Relaxed structures: VCo2Si3

Films of VCo2Si3 with (11-20) faces were cut to different thicknesses. Each has the bulk's composition, and bare surfaces. Indices refer to the conventional cell of the ordered crystal (R3m). The in-plane lattice was held at the bulk's, and all atoms relaxed.

The (11-20) surface of VCo2Si3 (R3m), 3.7 Å film, relaxed in r2SCAN:
12
Lattice="6.7116 -0.0018 0 -2.0867 6.1396 0 0 0 14.8678" pbc="T T F"
Si 5.609 0.699 6.422
V -1.106 5.371 6.488
Co 3.358 0.023 6.553
Co -0.975 3.014 6.581
Si 3.62 2.275 6.677
Si 1.057 3.962 6.762
Si 2.1 0.892 8.106
Si 2.577 5.345 8.19
Co 2.315 3.093 8.315
Co -2.019 6.084 8.287
V -0.063 2.301 8.38
Si 4.565 3.768 8.445

The (11-20) surface of VCo2Si3 (R3m), 3.7 Å film, relaxed in PBEsol:
12
Lattice="6.7012 -0.0004 0 -2.0822 6.1262 0 0 0 14.8678" pbc="T T F"
Si 5.608 0.692 6.421
V -1.09 5.365 6.515
Co 3.351 0.024 6.553
Si 3.59 2.283 6.647
Co -0.979 3.009 6.562
Si 1.068 3.941 6.73
Si 2.109 0.878 8.137
Si 2.549 5.346 8.22
Co 2.31 3.087 8.315
Co -2.02 6.073 8.306
V -0.049 2.302 8.352
Si 4.567 3.755 8.447

The (11-20) surface of VCo2Si3 (R3m), 5.6 Å film, relaxed in r2SCAN:
18
Lattice="6.7116 -0.0018 0 -2.0867 6.1396 0 0 0 16.7355" pbc="T T F"
Si 5.562 0.722 6.499
V -1.046 5.419 6.471
Si 3.56 2.253 6.59
Co -1.042 3.085 6.57
Co 1.291 6.134 6.56
Si 1.061 3.939 6.687
Si 2.288 0.748 8.368
V 0.033 2.252 8.368
Co 2.295 3.066 8.368
Si 4.517 3.805 8.368
Si 2.481 5.403 8.368
Co -1.96 6.075 8.368
Si 1.061 3.939 10.048
Si 3.56 2.253 10.145
Si 5.562 0.722 10.236
Co -1.042 3.085 10.165
Co 1.291 6.134 10.175
V -1.046 5.419 10.264

The (11-20) surface of VCo2Si3 (R3m), 5.6 Å film, relaxed in PBEsol:
18
Lattice="6.7012 -0.0004 0 -2.0822 6.1262 0 0 0 16.7355" pbc="T T F"
Si 5.561 0.727 6.505
V -1.031 5.398 6.483
Si 3.541 2.256 6.585
Co -1.047 3.081 6.567
Co 1.292 6.122 6.561
Si 1.06 3.923 6.686
Si 2.279 0.743 8.368
V 0.035 2.251 8.368
Co 2.293 3.059 8.368
Si 4.517 3.798 8.368
Si 2.475 5.393 8.368
Co -1.957 6.063 8.368
Si 1.06 3.923 10.05
Si 5.561 0.727 10.23
Si 3.541 2.256 10.15
Co -1.047 3.081 10.169
Co 1.292 6.122 10.174
V -1.031 5.398 10.253

The (11-20) surface of VCo2Si3 (R3m), 7.5 Å film, relaxed in r2SCAN:
24
Lattice="6.7116 -0.0018 0 -2.0867 6.1396 0 0 0 18.6033" pbc="T T F"
Co 3.354 0.01 6.546
Si 5.544 0.728 6.504
Co -1.024 3.097 6.549
V -1.06 5.426 6.482
Si 3.568 2.284 6.587
Si 1.087 3.944 6.673
V 0.048 2.26 8.322
Si 2.261 0.735 8.371
Co 2.315 3.058 8.36
Si 4.54 3.799 8.367
Si 2.436 5.395 8.367
Co -2.032 6.093 8.356
Si 5.583 0.73 10.236
Si 3.479 2.325 10.237
Co -0.989 3.023 10.247
Si 1.218 3.804 10.232
Co 1.271 6.128 10.243
V -0.995 5.33 10.281
Si 2.13 0.875 11.93
Si 2.525 5.354 12.017
Co 0.02 0.027 12.054
V -0.017 2.356 12.122
Co 2.311 3.08 12.057
Si 4.501 3.798 12.1

The (11-20) surface of VCo2Si3 (R3m), 7.5 Å film, relaxed in PBEsol:
24
Lattice="6.7012 -0.0004 0 -2.0822 6.1262 0 0 0 18.6033" pbc="T T F"
Si 5.543 0.727 6.505
Co -1.025 3.09 6.544
V -1.044 5.408 6.496
Co 3.349 0.012 6.557
Si 3.555 2.282 6.583
Si 1.085 3.93 6.668
V 0.047 2.258 8.321
Si 2.247 0.732 8.38
Co 2.313 3.053 8.359
Si 4.542 3.795 8.367
Si 2.432 5.384 8.374
Co -2.031 6.083 8.362
Si 5.584 0.732 10.236
Si 3.473 2.321 10.23
Co -0.99 3.019 10.241
Si 1.206 3.795 10.223
Co 1.272 6.117 10.245
V -0.994 5.322 10.282
Si 2.126 0.867 11.936
Co 2.308 3.075 12.046
Si 2.514 5.345 12.02
Co 0.016 0.027 12.059
V -0.003 2.345 12.107
Si 4.502 3.79 12.098
